Ta5CrN6 (P-31m)

This crystal was built from MoN (P63/mmc) by replacing 83.3% of the Mo by Ta in an ordered pattern, then replacing Mo by Cr.

PBE: plane-wave DFT (VASP), gave the structure
SevenNet-l3i5: machine-learned potential, relaxed for itself

Computing times, on virtual CPUs of a shared server
Method | k-points | One run
PBE (VASP) | 8×8×6 | 3.9 min on 2 CPUs
SevenNet-l3i5 | n/a | under 1 s on 1 CPU
One run is the wall time to compute the 12-atom cell from scratch, at fixed geometry with those k-points, plus any analysis of its bands, orbitals and charges, which differs between methods.

The density of states is a broadened average over interpolated bands, and can be 20% or more from the value at the Fermi level itself. The properties listed below are for a state with no moment on Cr.

Method | Formation energy (eV/atom) | Volume per atom (Å³) | Density of states within 0.4 eV of E_F (states/eV per atom)
PBE | −0.838 | 10.53 | 0.36
SevenNet-l3i5 | −0.803 | 10.66 | n/a

It has no band gap in PBE, and the states at the Fermi level are mainly Ta d and Cr d.

At 0 K, SevenNet-l3i5 finds it unstable against strain.

The crystal is trigonal (P-31m). Its primitive cell in POSCAR format:
Ta5CrN6
1.0
4.3497 2.5113 0
-4.3497 2.5113 0
0 0 5.7843
N Ta Cr
6 5 1
Direct
0.3333 0.9976 0.2567
0.0024 0.3357 0.2567
0.6643 0.6667 0.2567
0.3333 0.3357 0.7433
0.0024 0.6667 0.7433
0.6643 0.9976 0.7433
0 0 0
0.6667 0.3333 0
0.3333 0.6667 0
0 0 0.5
0.6667 0.3333 0.5
0.3333 0.6667 0.5